Relaxed structures: Sr2GaSbO6

In Sr2GaSbO6, every Ga atom was replaced by Sc or Y. Each began in the structure of Sr2GaSbO6, and the atoms and the lattice relaxed within its symmetry.

Sr2GaSbO6 (I4/m), relaxed in PBE (VASP):
{"group": "I4/m", "cell": {"a": 5.595, "c": 8.116}, "sites": [["Ga", "2a", 0, 0, 0], ["O", "4e", 0, 0, 0.2524], ["O", "8h", 0.2073, 0.7078, 0], ["Sb", "2b", 0, 0, 0.5], ["Sr", "4d", 0, 0.5, 0.25]]}

Sr2ScSbO6 (I4/m), held on the lattice of Sr2GaSbO6, relaxed in PBE (VASP):
{"group": "I4/m", "cell": {"a": 5.595, "c": 8.116}, "sites": [["O", "4e", 0, 0, 0.2552], ["O", "8h", 0.1947, 0.2945, 0.5], ["Sb", "2b", 0, 0, 0.5], ["Sc", "2a", 0, 0, 0], ["Sr", "4d", 0, 0.5, 0.25]]}
